Relaxed structures: MgBi4O8

Biaxial strain was applied to MgBi4O8 in the (001) plane. Positive strain is tensile. Indices refer to the conventional cell of the ordered crystal (P-1). The atoms and the rest of the lattice relaxed, so that the only stress is the imposed one.

MgBi4O8 (P-1), relaxed in LDA (VASP):
{"group": "P-1", "cell": {"a": 6.178, "b": 6.253, "c": 6.303, "alpha": 110.6, "beta": 110.64, "gamma": 105.59}, "sites": [["Bi", "1a", 0, 0, 0], ["Bi", "1f", 0.5, 0, 0.5], ["Bi", "2i", 0.2878, 0.474, 0.7057], ["Mg", "1c", 0, 0.5, 0], ["O", "2i", 0.0122, 0.6616, 0.764], ["O", "2i", 0.0417, 0.8426, 0.2592], ["O", "2i", 0.3956, 0.6396, 0.131], ["O", "2i", 0.4144, 0.201, 0.2517]]}

MgBi4O8 (P-1), relaxed in HISS (our DFT code):
{"group": "P-1", "cell": {"a": 6.199, "b": 6.231, "c": 6.455, "alpha": 110.38, "beta": 112.21, "gamma": 104.22}, "sites": [["Bi", "1a", 0, 0, 0], ["Bi", "1f", 0.5, 0, 0.5], ["Bi", "2i", 0.2258, 0.4285, 0.7297], ["Mg", "1d", 0.5, 0, 0], ["O", "2i", 0.0425, 0.8142, 0.2272], ["O", "2i", 0.1035, 0.7698, 0.7749], ["O", "2i", 0.3991, 0.1998, 0.2487], ["O", "2i", 0.4934, 0.7299, 0.1326]]}

MgBi4O8 (P-1), -2% biaxial strain in the (001) plane, relaxed in HSE06 (our DFT code):
{"group": "P-1", "cell": {"a": 6.122, "b": 6.147, "c": 6.469, "alpha": 109.9, "beta": 111.5, "gamma": 104.13}, "sites": [["Bi", "1a", 0, 0, 0], ["Bi", "1f", 0.5, 0, 0.5], ["Bi", "2i", 0.2308, 0.431, 0.7271], ["Mg", "1d", 0.5, 0, 0], ["O", "2i", 0.0465, 0.8134, 0.2298], ["O", "2i", 0.1066, 0.771, 0.7712], ["O", "2i", 0.402, 0.2059, 0.2491], ["O", "2i", 0.4879, 0.7284, 0.1302]]}

MgBi4O8 (P-1), -2% biaxial strain in the (001) plane, relaxed in PBEsol (our DFT code):
{"group": "P-1", "cell": {"a": 6.125, "b": 6.161, "c": 6.442, "alpha": 111.19, "beta": 110.14, "gamma": 105.0}, "sites": [["Bi", "1a", 0, 0, 0], ["Bi", "1g", 0, 0.5, 0.5], ["Bi", "2i", 0.4233, 0.2335, 0.7129], ["Mg", "1c", 0, 0.5, 0], ["O", "2i", 0.1742, 0.9502, 0.7571], ["O", "2i", 0.2159, 0.41, 0.255], ["O", "2i", 0.2398, 0.8957, 0.2354], ["O", "2i", 0.2698, 0.5141, 0.8702]]}

MgBi4O8 (P-1), -2% biaxial strain in the (001) plane, relaxed in r2SCAN (our DFT code):
{"group": "P-1", "cell": {"a": 6.137, "b": 6.145, "c": 6.46, "alpha": 111.0, "beta": 110.21, "gamma": 104.56}, "sites": [["Bi", "1a", 0, 0, 0], ["Bi", "1g", 0, 0.5, 0.5], ["Bi", "2i", 0.4264, 0.2329, 0.7192], ["Mg", "1c", 0, 0.5, 0], ["O", "2i", 0.1823, 0.9523, 0.7649], ["O", "2i", 0.211, 0.4045, 0.2519], ["O", "2i", 0.2337, 0.8917, 0.2321], ["O", "2i", 0.2703, 0.5134, 0.8719]]}

MgBi4O8 (P-1), -2% biaxial strain in the (001) plane, relaxed in r2SCAN+D3(BJ)-ATM (our DFT code):
{"group": "P-1", "cell": {"a": 6.111, "b": 6.129, "c": 6.431, "alpha": 110.76, "beta": 110.31, "gamma": 104.76}, "sites": [["Bi", "1a", 0, 0, 0], ["Bi", "1g", 0, 0.5, 0.5], ["Bi", "2i", 0.425, 0.234, 0.7162], ["Mg", "1c", 0, 0.5, 0], ["O", "2i", 0.1811, 0.9523, 0.764], ["O", "2i", 0.2132, 0.4048, 0.2532], ["O", "2i", 0.2351, 0.8914, 0.2331], ["O", "2i", 0.2705, 0.5147, 0.8729]]}

MgBi4O8 (P-1), -2% biaxial strain in the (001) plane, relaxed in HISS (our DFT code):
{"group": "P-1", "cell": {"a": 6.075, "b": 6.106, "c": 6.427, "alpha": 109.93, "beta": 111.18, "gamma": 104.21}, "sites": [["Bi", "1a", 0, 0, 0], ["Bi", "1f", 0.5, 0, 0.5], ["Bi", "2i", 0.2319, 0.4317, 0.7274], ["Mg", "1d", 0.5, 0, 0], ["O", "2i", 0.0442, 0.8124, 0.2275], ["O", "2i", 0.1077, 0.7719, 0.774], ["O", "2i", 0.3986, 0.2047, 0.2478], ["O", "2i", 0.4857, 0.7264, 0.128]]}

MgBi4O8 (P-1), -1% biaxial strain in the (001) plane, relaxed in HSE06 (our DFT code):
{"group": "P-1", "cell": {"a": 6.185, "b": 6.21, "c": 6.48, "alpha": 110.12, "beta": 112.01, "gamma": 104.13}, "sites": [["Bi", "1a", 0, 0, 0], ["Bi", "1f", 0.5, 0, 0.5], ["Bi", "2i", 0.2277, 0.4295, 0.7282], ["Mg", "1d", 0.5, 0, 0], ["O", "2i", 0.0456, 0.8141, 0.2296], ["O", "2i", 0.1046, 0.7697, 0.7714], ["O", "2i", 0.4022, 0.2032, 0.2494], ["O", "2i", 0.4918, 0.7303, 0.1326]]}

MgBi4O8 (P-1), -1% biaxial strain in the (001) plane, relaxed in PBEsol (our DFT code):
{"group": "P-1", "cell": {"a": 6.187, "b": 6.223, "c": 6.42, "alpha": 110.29, "beta": 111.33, "gamma": 105.0}, "sites": [["Bi", "1a", 0, 0, 0], ["Bi", "1f", 0.5, 0, 0.5], ["Bi", "2i", 0.2918, 0.4836, 0.7143], ["Mg", "1c", 0, 0.5, 0], ["O", "2i", 0.0061, 0.6631, 0.7651], ["O", "2i", 0.0416, 0.8443, 0.2553], ["O", "2i", 0.3997, 0.6421, 0.1324], ["O", "2i", 0.4162, 0.1935, 0.2425]]}

MgBi4O8 (P-1), -1% biaxial strain in the (001) plane, relaxed in r2SCAN (our DFT code):
{"group": "P-1", "cell": {"a": 6.199, "b": 6.207, "c": 6.473, "alpha": 111.53, "beta": 110.45, "gamma": 104.56}, "sites": [["Bi", "1a", 0, 0, 0], ["Bi", "1g", 0, 0.5, 0.5], ["Bi", "2i", 0.425, 0.2299, 0.7202], ["Mg", "1c", 0, 0.5, 0], ["O", "2i", 0.181, 0.9531, 0.7647], ["O", "2i", 0.2087, 0.4051, 0.2524], ["O", "2i", 0.2352, 0.8938, 0.2317], ["O", "2i", 0.268, 0.5094, 0.8696]]}

MgBi4O8 (P-1), -1% biaxial strain in the (001) plane, relaxed in r2SCAN+D3(BJ)-ATM (our DFT code):
{"group": "P-1", "cell": {"a": 6.173, "b": 6.191, "c": 6.446, "alpha": 111.31, "beta": 110.56, "gamma": 104.76}, "sites": [["Bi", "1a", 0, 0, 0], ["Bi", "1g", 0, 0.5, 0.5], ["Bi", "2i", 0.4236, 0.2311, 0.7172], ["Mg", "1c", 0, 0.5, 0], ["O", "2i", 0.1795, 0.9531, 0.7635], ["O", "2i", 0.2111, 0.4056, 0.2537], ["O", "2i", 0.2368, 0.8936, 0.2325], ["O", "2i", 0.2681, 0.5106, 0.8706]]}

MgBi4O8 (P-1), -1% biaxial strain in the (001) plane, relaxed in HISS (our DFT code):
{"group": "P-1", "cell": {"a": 6.137, "b": 6.168, "c": 6.442, "alpha": 110.17, "beta": 111.71, "gamma": 104.21}, "sites": [["Bi", "1a", 0, 0, 0], ["Bi", "1f", 0.5, 0, 0.5], ["Bi", "2i", 0.2288, 0.4302, 0.7286], ["Mg", "1d", 0.5, 0, 0], ["O", "2i", 0.0433, 0.8135, 0.2275], ["O", "2i", 0.1055, 0.7706, 0.7746], ["O", "2i", 0.399, 0.2023, 0.2482], ["O", "2i", 0.4896, 0.7283, 0.1303]]}

MgBi4O8 (P-1), +1% biaxial strain in the (001) plane, relaxed in HSE06 (our DFT code):
{"group": "P-1", "cell": {"a": 6.31, "b": 6.335, "c": 6.461, "alpha": 112.91, "beta": 110.06, "gamma": 104.14}, "sites": [["Bi", "1a", 0, 0, 0], ["Bi", "1g", 0, 0.5, 0.5], ["Bi", "2i", 0.4908, 0.6955, 0.2695], ["Mg", "1d", 0.5, 0, 0], ["O", "2i", 0.1524, 0.9482, 0.7501], ["O", "2i", 0.1837, 0.4133, 0.2281], ["O", "2i", 0.3291, 0.9971, 0.2288], ["O", "2i", 0.3621, 0.5964, 0.8625]]}

MgBi4O8 (P-1), +1% biaxial strain in the (001) plane, relaxed in PBEsol (our DFT code):
{"group": "P-1", "cell": {"a": 6.312, "b": 6.349, "c": 6.38, "alpha": 110.16, "beta": 112.04, "gamma": 105.0}, "sites": [["Bi", "1a", 0, 0, 0], ["Bi", "1f", 0.5, 0, 0.5], ["Bi", "2i", 0.2968, 0.4923, 0.7169], ["Mg", "1c", 0, 0.5, 0], ["O", "2i", 0.0077, 0.6671, 0.7652], ["O", "2i", 0.047, 0.8439, 0.2554], ["O", "2i", 0.4005, 0.6392, 0.1375], ["O", "2i", 0.4146, 0.194, 0.242]]}

MgBi4O8 (P-1), +1% biaxial strain in the (001) plane, relaxed in r2SCAN (our DFT code):
{"group": "P-1", "cell": {"a": 6.325, "b": 6.332, "c": 6.431, "alpha": 110.47, "beta": 112.12, "gamma": 104.56}, "sites": [["Bi", "1a", 0, 0, 0], ["Bi", "1f", 0.5, 0, 0.5], ["Bi", "2i", 0.3006, 0.4986, 0.7224], ["Mg", "1c", 0, 0.5, 0], ["O", "2i", 0.0055, 0.6661, 0.7684], ["O", "2i", 0.0496, 0.8479, 0.2533], ["O", "2i", 0.3987, 0.6364, 0.135], ["O", "2i", 0.4143, 0.1888, 0.2344]]}

MgBi4O8 (P-1), +1% biaxial strain in the (001) plane, relaxed in r2SCAN+D3(BJ)-ATM (our DFT code):
{"group": "P-1", "cell": {"a": 6.298, "b": 6.316, "c": 6.399, "alpha": 110.6, "beta": 111.79, "gamma": 104.76}, "sites": [["Bi", "1a", 0, 0, 0], ["Bi", "1f", 0.5, 0, 0.5], ["Bi", "2i", 0.2988, 0.4943, 0.7193], ["Mg", "1c", 0, 0.5, 0], ["O", "2i", 0.0068, 0.6654, 0.768], ["O", "2i", 0.0483, 0.8485, 0.2547], ["O", "2i", 0.3975, 0.6364, 0.134], ["O", "2i", 0.4142, 0.1905, 0.2361]]}

MgBi4O8 (P-1), +1% biaxial strain in the (001) plane, relaxed in HISS (our DFT code):
{"group": "P-1", "cell": {"a": 6.261, "b": 6.293, "c": 6.436, "alpha": 112.71, "beta": 110.16, "gamma": 104.21}, "sites": [["Bi", "1a", 0, 0, 0], ["Bi", "1g", 0, 0.5, 0.5], ["Bi", "2i", 0.492, 0.6959, 0.2693], ["Mg", "1d", 0.5, 0, 0], ["O", "2i", 0.1501, 0.9482, 0.7509], ["O", "2i", 0.185, 0.412, 0.2268], ["O", "2i", 0.3265, 0.9943, 0.2251], ["O", "2i", 0.3621, 0.5964, 0.8649]]}

MgBi4O8 (P-1), +2% biaxial strain in the (001) plane, relaxed in HSE06 (our DFT code):
{"group": "P-1", "cell": {"a": 6.372, "b": 6.398, "c": 6.443, "alpha": 113.26, "beta": 110.03, "gamma": 104.14}, "sites": [["Bi", "1a", 0, 0, 0], ["Bi", "1g", 0, 0.5, 0.5], ["Bi", "2i", 0.4868, 0.6924, 0.2686], ["Mg", "1d", 0.5, 0, 0], ["O", "2i", 0.152, 0.9452, 0.7498], ["O", "2i", 0.1832, 0.4123, 0.227], ["O", "2i", 0.3276, 0.9978, 0.2296], ["O", "2i", 0.3633, 0.5954, 0.8599]]}

MgBi4O8 (P-1), +2% biaxial strain in the (001) plane, relaxed in PBEsol (our DFT code):
{"group": "P-1", "cell": {"a": 6.365, "b": 6.375, "c": 6.412, "alpha": 105.0, "beta": 110.12, "gamma": 112.43}, "sites": [["Bi", "1a", 0, 0, 0], ["Bi", "1e", 0.5, 0.5, 0], ["Bi", "2i", 0.2816, 0.7004, 0.5031], ["Mg", "1b", 0, 0, 0.5], ["O", "2i", 0.1402, 0.401, 0.6378], ["O", "2i", 0.2352, 0.9928, 0.3317], ["O", "2i", 0.2406, 0.414, 0.1931], ["O", "2i", 0.2553, 0.05, 0.8442]]}

MgBi4O8 (P-1), +2% biaxial strain in the (001) plane, relaxed in r2SCAN (our DFT code):
{"group": "P-1", "cell": {"a": 6.387, "b": 6.395, "c": 6.411, "alpha": 110.41, "beta": 112.46, "gamma": 104.56}, "sites": [["Bi", "1a", 0, 0, 0], ["Bi", "1f", 0.5, 0, 0.5], ["Bi", "2i", 0.3035, 0.5028, 0.7233], ["Mg", "1c", 0, 0.5, 0], ["O", "2i", 0.0052, 0.6677, 0.7679], ["O", "2i", 0.0526, 0.8481, 0.2537], ["O", "2i", 0.3992, 0.635, 0.1376], ["O", "2i", 0.4133, 0.1884, 0.2335]]}

MgBi4O8 (P-1), +2% biaxial strain in the (001) plane, relaxed in LDA (VASP):
{"group": "P-1", "cell": {"a": 6.264, "b": 6.301, "c": 6.377, "alpha": 105.59, "beta": 110.42, "gamma": 111.41}, "sites": [["Bi", "1a", 0, 0, 0], ["Bi", "1e", 0.5, 0.5, 0], ["Bi", "2i", 0.2911, 0.7077, 0.5172], ["Mg", "1b", 0, 0, 0.5], ["O", "2i", 0.1366, 0.3962, 0.6368], ["O", "2i", 0.2351, 0.986, 0.3344], ["O", "2i", 0.2503, 0.4131, 0.2007], ["O", "2i", 0.2593, 0.0466, 0.8416]]}

MgBi4O8 (P-1), +2% biaxial strain in the (001) plane, relaxed in r2SCAN+D3(BJ)-ATM (our DFT code):
{"group": "P-1", "cell": {"a": 6.36, "b": 6.378, "c": 6.379, "alpha": 110.56, "beta": 112.13, "gamma": 104.76}, "sites": [["Bi", "1a", 0, 0, 0], ["Bi", "1f", 0.5, 0, 0.5], ["Bi", "2i", 0.3016, 0.4986, 0.7205], ["Mg", "1c", 0, 0.5, 0], ["O", "2i", 0.007, 0.667, 0.7678], ["O", "2i", 0.0512, 0.8489, 0.2551], ["O", "2i", 0.3978, 0.6349, 0.1364], ["O", "2i", 0.4133, 0.1901, 0.2352]]}

MgBi4O8 (P-1), +2% biaxial strain in the (001) plane, relaxed in HISS (our DFT code):
{"group": "P-1", "cell": {"a": 6.323, "b": 6.355, "c": 6.419, "alpha": 113.06, "beta": 110.1, "gamma": 104.22}, "sites": [["Bi", "1a", 0, 0, 0], ["Bi", "1g", 0, 0.5, 0.5], ["Bi", "2i", 0.488, 0.6929, 0.2683], ["Mg", "1d", 0.5, 0, 0], ["O", "2i", 0.1498, 0.9453, 0.7506], ["O", "2i", 0.1844, 0.4111, 0.2257], ["O", "2i", 0.3247, 0.995, 0.2255], ["O", "2i", 0.3632, 0.5952, 0.8622]]}

MgBi4O8 (P-1), +2% biaxial strain in the (001) plane, other dimensions held, relaxed in HSE06 (our DFT code):
{"group": "P-1", "cell": {"a": 6.372, "b": 6.398, "c": 6.524, "alpha": 112.87, "beta": 110.38, "gamma": 104.13}, "sites": [["Bi", "1a", 0, 0, 0], ["Bi", "1g", 0, 0.5, 0.5], ["Bi", "2i", 0.4844, 0.6914, 0.2646], ["Mg", "1d", 0.5, 0, 0], ["O", "2i", 0.1511, 0.9445, 0.7521], ["O", "2i", 0.1825, 0.4129, 0.2271], ["O", "2i", 0.3285, 0.9969, 0.2278], ["O", "2i", 0.3625, 0.5945, 0.8617]]}

MgBi4O8 (P-1), +2% biaxial strain in the (001) plane, other dimensions held, relaxed in PBEsol (our DFT code):
{"group": "P-1", "cell": {"a": 6.375, "b": 6.412, "c": 6.443, "alpha": 110.5, "beta": 111.97, "gamma": 105.0}, "sites": [["Bi", "1a", 0, 0, 0], ["Bi", "1f", 0.5, 0, 0.5], ["Bi", "2i", 0.3009, 0.4995, 0.722], ["Mg", "1c", 0, 0.5, 0], ["O", "2i", 0.0068, 0.6669, 0.7652], ["O", "2i", 0.0506, 0.8451, 0.2529], ["O", "2i", 0.4018, 0.6383, 0.1385], ["O", "2i", 0.4145, 0.1918, 0.2404]]}

MgBi4O8 (P-1), +2% biaxial strain in the (001) plane, other dimensions held, relaxed in r2SCAN (our DFT code):
{"group": "P-1", "cell": {"a": 6.387, "b": 6.395, "c": 6.495, "alpha": 110.77, "beta": 112.08, "gamma": 104.56}, "sites": [["Bi", "1a", 0, 0, 0], ["Bi", "1f", 0.5, 0, 0.5], ["Bi", "2i", 0.3045, 0.5054, 0.7273], ["Mg", "1c", 0, 0.5, 0], ["O", "2i", 0.0052, 0.6664, 0.7691], ["O", "2i", 0.0531, 0.8489, 0.2511], ["O", "2i", 0.4002, 0.6359, 0.1359], ["O", "2i", 0.4141, 0.1873, 0.2333]]}

MgBi4O8 (P-1), +2% biaxial strain in the (001) plane, other dimensions held, relaxed in r2SCAN+D3(BJ)-ATM (our DFT code):
{"group": "P-1", "cell": {"a": 6.36, "b": 6.379, "c": 6.466, "alpha": 110.9, "beta": 111.79, "gamma": 104.76}, "sites": [["Bi", "1a", 0, 0, 0], ["Bi", "1f", 0.5, 0, 0.5], ["Bi", "2i", 0.3025, 0.5011, 0.7244], ["Mg", "1c", 0, 0.5, 0], ["O", "2i", 0.0062, 0.6655, 0.7686], ["O", "2i", 0.0517, 0.8496, 0.2523], ["O", "2i", 0.3991, 0.636, 0.135], ["O", "2i", 0.4141, 0.1888, 0.2349]]}

MgBi4O8 (P-1), +2% biaxial strain in the (001) plane, other dimensions held, relaxed in HISS (our DFT code):
{"group": "P-1", "cell": {"a": 6.323, "b": 6.355, "c": 6.501, "alpha": 112.7, "beta": 110.46, "gamma": 104.21}, "sites": [["Bi", "1a", 0, 0, 0], ["Bi", "1g", 0, 0.5, 0.5], ["Bi", "2i", 0.4856, 0.6919, 0.2643], ["Mg", "1d", 0.5, 0, 0], ["O", "2i", 0.1488, 0.9445, 0.7529], ["O", "2i", 0.1839, 0.4117, 0.2258], ["O", "2i", 0.3257, 0.9944, 0.2239], ["O", "2i", 0.3622, 0.5944, 0.8639]]}
